Relaxed structures: HfNbTi3C5

One point defect at a time was put into HfNbTi3C5: C vacancy (next to 6 Ti); Ti vacancy (site 2 of 3). The perfect cell has 50 atoms. Its lattice was held, and the atoms relaxed.

HfNbTi3C5 (I4mm), relaxed in r2SCAN+D3(BJ):
{"group": "I4mm", "cell": {"a": 3.129, "c": 21.983}, "sites": [["C", "2a", 0, 0, 0.1021], ["C", "2a", 0, 0, 0.2957], ["C", "2a", 0, 0, 0.5036], ["C", "2a", 0, 0, 0.6994], ["C", "2a", 0, 0, 0.8994], ["Hf", "2a", 0, 0, 0.3976], ["Nb", "2a", 0, 0, 0.0037], ["Ti", "2a", 0, 0, 0.1994], ["Ti", "2a", 0, 0, 0.6037], ["Ti", "2a", 0, 0, 0.7953]]}

A neutral C vacancy (next to 6 Ti) in HfNbTi3C5 (I4mm), 50-atom cell, relaxed in r2SCAN:
{"group": "I4", "cell": {"a": 7.025, "c": 22.066}, "sites": [["C", "2a", 0, 0, 0.2959], ["C", "2a", 0, 0, 0.5017], ["C", "2a", 0, 0, 0.6959], ["C", "2a", 0, 0, 0.905], ["C", "8c", 0.0981, 0.3013, 0.5995], ["C", "8c", 0.0992, 0.297, 0.0027], ["C", "8c", 0.0996, 0.2964, 0.195], ["C", "8c", 0.0998, 0.2999, 0.7986], ["C", "8c", 0.0998, 0.2996, 0.4038], ["Hf", "2a", 0, 0, 0.7977], ["Hf", "8c", 0.1003, 0.3012, 0.2986], ["Nb", "2a", 0, 0, 0.4053], ["Nb", "8c", 0.1016, 0.3019, 0.9033], ["Ti", "2a", 0, 0, 0.2014], ["Ti", "2a", 0, 0, 0.5995], ["Ti", "2a", 0, 0, 0.9986], ["Ti", "8c", 0.105, 0.3011, 0.503], ["Ti", "8c", 0.1053, 0.2998, 0.6961], ["Ti", "8c", 0.1063, 0.3162, 0.0993]]}

A neutral C vacancy (next to 6 Ti) in HfNbTi3C5 (I4mm), 50-atom cell, relaxed in PBEsol:
{"group": "I4", "cell": {"a": 6.972, "c": 21.899}, "sites": [["C", "2a", 0, 0, 0.2964], ["C", "2a", 0, 0, 0.5019], ["C", "2a", 0, 0, 0.6959], ["C", "2a", 0, 0, 0.9049], ["C", "8c", 0.0984, 0.3013, 0.5995], ["C", "8c", 0.0992, 0.2972, 0.0027], ["C", "8c", 0.0995, 0.2968, 0.1952], ["C", "8c", 0.0998, 0.2997, 0.4037], ["C", "8c", 0.0999, 0.2998, 0.7986], ["Hf", "2a", 0, 0, 0.7979], ["Hf", "8c", 0.1003, 0.3011, 0.2987], ["Nb", "2a", 0, 0, 0.4046], ["Nb", "8c", 0.1013, 0.3018, 0.903], ["Ti", "2a", 0, 0, 0.2012], ["Ti", "2a", 0, 0, 0.5995], ["Ti", "2a", 0, 0, 0.9987], ["Ti", "8c", 0.1045, 0.3007, 0.5028], ["Ti", "8c", 0.1047, 0.2998, 0.6963], ["Ti", "8c", 0.106, 0.3157, 0.0993]]}

A neutral C vacancy (next to 6 Ti) in HfNbTi3C5 (I4mm), 50-atom cell, relaxed in r2SCAN+D3(BJ):
{"group": "I4", "cell": {"a": 6.998, "c": 21.983}, "sites": [["C", "2a", 0, 0, 0.296], ["C", "2a", 0, 0, 0.5018], ["C", "2a", 0, 0, 0.6959], ["C", "2a", 0, 0, 0.9051], ["C", "8c", 0.0982, 0.3014, 0.5995], ["C", "8c", 0.0992, 0.2971, 0.0027], ["C", "8c", 0.0996, 0.2965, 0.1951], ["C", "8c", 0.0998, 0.2999, 0.7986], ["C", "8c", 0.0999, 0.2997, 0.4038], ["Hf", "2a", 0, 0, 0.7977], ["Hf", "8c", 0.1003, 0.3011, 0.2986], ["Nb", "2a", 0, 0, 0.4051], ["Nb", "8c", 0.1015, 0.3018, 0.9033], ["Ti", "2a", 0, 0, 0.2011], ["Ti", "2a", 0, 0, 0.5995], ["Ti", "2a", 0, 0, 0.9988], ["Ti", "8c", 0.1048, 0.301, 0.503], ["Ti", "8c", 0.105, 0.2998, 0.6961], ["Ti", "8c", 0.1061, 0.3156, 0.0993]]}

A neutral Ti vacancy (site 2 of 3) in HfNbTi3C5 (I4mm), 50-atom cell, relaxed in r2SCAN:
{"group": "I4", "cell": {"a": 7.025, "c": 22.066}, "sites": [["C", "2a", 0, 0, 0.0976], ["C", "2a", 0, 0, 0.304], ["C", "2a", 0, 0, 0.4992], ["C", "2a", 0, 0, 0.6984], ["C", "2a", 0, 0, 0.8994], ["C", "8c", 0.0996, 0.3001, 0.8036], ["C", "8c", 0.0997, 0.3003, 0.1998], ["C", "8c", 0.1035, 0.314, 0.999], ["C", "8c", 0.1037, 0.2996, 0.4024], ["C", "8c", 0.1047, 0.2998, 0.5951], ["Hf", "2a", 0, 0, 0.1988], ["Hf", "8c", 0.1001, 0.3006, 0.6971], ["Nb", "2a", 0, 0, 0.8037], ["Nb", "8c", 0.1008, 0.3011, 0.3046], ["Ti", "2a", 0, 0, 0.404], ["Ti", "2a", 0, 0, 0.5947], ["Ti", "8c", 0.0976, 0.2947, 0.0938], ["Ti", "8c", 0.0982, 0.2962, 0.9053], ["Ti", "8c", 0.1058, 0.3006, 0.4995]]}

A neutral Ti vacancy (site 2 of 3) in HfNbTi3C5 (I4mm), 50-atom cell, relaxed in PBEsol:
{"group": "I4", "cell": {"a": 6.972, "c": 21.899}, "sites": [["C", "2a", 0, 0, 0.0966], ["C", "2a", 0, 0, 0.3036], ["C", "2a", 0, 0, 0.4993], ["C", "2a", 0, 0, 0.6989], ["C", "2a", 0, 0, 0.9005], ["C", "8c", 0.0997, 0.3, 0.8036], ["C", "8c", 0.0997, 0.3001, 0.1995], ["C", "8c", 0.103, 0.2997, 0.4024], ["C", "8c", 0.1032, 0.3121, 0.9992], ["C", "8c", 0.1036, 0.2998, 0.5953], ["Hf", "2a", 0, 0, 0.1987], ["Hf", "8c", 0.1001, 0.3005, 0.6975], ["Nb", "2a", 0, 0, 0.8033], ["Nb", "8c", 0.1006, 0.3009, 0.3041], ["Ti", "2a", 0, 0, 0.4036], ["Ti", "2a", 0, 0, 0.5952], ["Ti", "8c", 0.0981, 0.2962, 0.0945], ["Ti", "8c", 0.0985, 0.2972, 0.9046], ["Ti", "8c", 0.1061, 0.3001, 0.4995]]}

A neutral Ti vacancy (site 2 of 3) in HfNbTi3C5 (I4mm), 50-atom cell, relaxed in r2SCAN+D3(BJ):
{"group": "I4", "cell": {"a": 6.998, "c": 21.983}, "sites": [["C", "2a", 0, 0, 0.0973], ["C", "2a", 0, 0, 0.3039], ["C", "2a", 0, 0, 0.4992], ["C", "2a", 0, 0, 0.6985], ["C", "2a", 0, 0, 0.8997], ["C", "8c", 0.0996, 0.3001, 0.8036], ["C", "8c", 0.0997, 0.3002, 0.1997], ["C", "8c", 0.1033, 0.3134, 0.9991], ["C", "8c", 0.1035, 0.2997, 0.4024], ["C", "8c", 0.1044, 0.2998, 0.5952], ["Hf", "2a", 0, 0, 0.1987], ["Hf", "8c", 0.1001, 0.3005, 0.6971], ["Nb", "2a", 0, 0, 0.8036], ["Nb", "8c", 0.1008, 0.3011, 0.3045], ["Ti", "2a", 0, 0, 0.404], ["Ti", "2a", 0, 0, 0.5948], ["Ti", "8c", 0.0977, 0.2949, 0.0939], ["Ti", "8c", 0.0982, 0.2962, 0.9053], ["Ti", "8c", 0.1059, 0.3007, 0.4995]]}
